Relaxed structures: HfTaS2Te2

One point defect at a time was put into a sheet of HfTaS2Te2: Hf vacancy; Te vacancy. The perfect cell has 36 atoms. Its lattice was held, and the atoms relaxed.

A sheet of HfTaS2Te2, relaxed in PBEsol (GPAW):
36
Lattice="10.5978 6.2168 0 -10.5978 6.2168 0 0 0 16.9165" pbc="T T F"
Te -5.299 5.127 6.52
Te -1.766 5.127 6.52
Te 1.766 5.127 6.52
Te 5.299 5.127 6.52
Te -1.766 11.343 6.52
Te 1.766 11.343 6.52
S -3.533 2.096 7.055
S 0 2.096 7.055
S 3.533 2.096 7.055
S -3.533 8.313 7.055
S 0 8.313 7.055
S 3.533 8.313 7.055
Hf 0 0 8.458
Ta -5.299 3.108 8.458
Ta -1.766 3.108 8.458
Ta 1.766 3.108 8.458
Ta 5.299 3.108 8.458
Hf -7.065 6.217 8.458
Hf -3.533 6.217 8.458
Hf 0 6.217 8.458
Hf 3.533 6.217 8.458
Hf 7.065 6.217 8.458
Ta -1.766 9.325 8.458
Ta 1.766 9.325 8.458
S -3.533 4.121 9.862
S 0 4.121 9.862
S 3.533 4.121 9.862
S -3.533 10.337 9.862
S 0 10.337 9.862
S 3.533 10.337 9.862
Te -1.766 1.09 10.397
Te 1.766 1.09 10.397
Te -5.299 7.307 10.397
Te -1.766 7.307 10.397
Te 1.766 7.307 10.397
Te 5.299 7.307 10.397

A neutral Hf vacancy in a sheet of HfTaS2Te2, 36-atom cell, relaxed in PBEsol (GPAW):
35
Lattice="10.5978 6.2168 0 -10.5978 6.2168 0 0 0 16.9165" pbc="T T F"
Te -5.437 5.125 6.541
Te 5.437 5.125 6.541
Te -1.813 5.198 6.516
Te 1.813 5.198 6.516
Te -1.532 11.325 6.59
Te 1.532 11.325 6.59
S -3.511 2.097 7.063
S 0 2.15 7.068
S 3.511 2.097 7.063
S -3.522 8.321 7.088
S 0 8.282 7.054
S 3.522 8.321 7.088
Ta -1.698 3.141 8.387
Ta 1.698 3.141 8.387
Ta -5.299 3.108 8.458
Ta 5.299 3.108 8.458
Hf -7.295 6.217 8.458
Hf -3.635 6.217 8.458
Hf 0 6.217 8.458
Hf 3.635 6.217 8.458
Hf 7.295 6.217 8.458
Ta -1.698 9.293 8.529
Ta 1.698 9.293 8.529
S -3.522 4.113 9.829
S 3.522 4.113 9.829
S 0 10.284 9.848
S 0 4.151 9.863
S -3.511 10.336 9.853
S 3.511 10.336 9.853
Te -1.532 1.109 10.326
Te 1.532 1.109 10.326
Te -1.813 7.236 10.401
Te 1.813 7.236 10.401
Te -5.437 7.308 10.376
Te 5.437 7.308 10.376

A neutral Te vacancy in a sheet of HfTaS2Te2, 36-atom cell, relaxed in PBEsol (GPAW):
35
Lattice="10.5978 6.2168 0 -10.5978 6.2168 0 0 0 16.9165" pbc="T T F"
Te -5.134 4.997 6.425
Te -1.931 11.214 6.425
Te 1.766 5.399 6.455
Te 1.766 11.337 6.494
Te -1.732 5.123 6.569
Te 5.264 5.123 6.569
S -3.561 8.247 7.042
S 7.094 8.247 7.042
S -0.023 8.317 7.082
S 3.556 8.317 7.082
S 0.095 2.066 7.158
S 3.437 2.066 7.158
Ta 1.766 3.481 8.215
Hf -6.805 6.063 8.229
Hf 10.337 6.063 8.229
Ta -5.156 3.043 8.496
Ta -1.83 3.085 8.471
Hf -3.469 6.169 8.522
Hf 7.002 6.169 8.522
Ta -5.235 9.302 8.471
Ta -1.909 9.26 8.496
Ta 1.766 9.401 8.454
Hf -0.04 6.341 8.564
Hf 3.573 6.341 8.564
S 0.088 4.097 9.811
S 3.445 4.097 9.811
S -7.05 4.17 9.817
S -0.015 10.387 9.817
S -3.48 4.106 9.951
S -3.585 10.323 9.951
Te -1.618 1.031 10.362
Te -5.447 7.248 10.362
Te -1.806 7.339 10.507
Te 5.339 7.339 10.507
Te 1.766 7.41 10.453
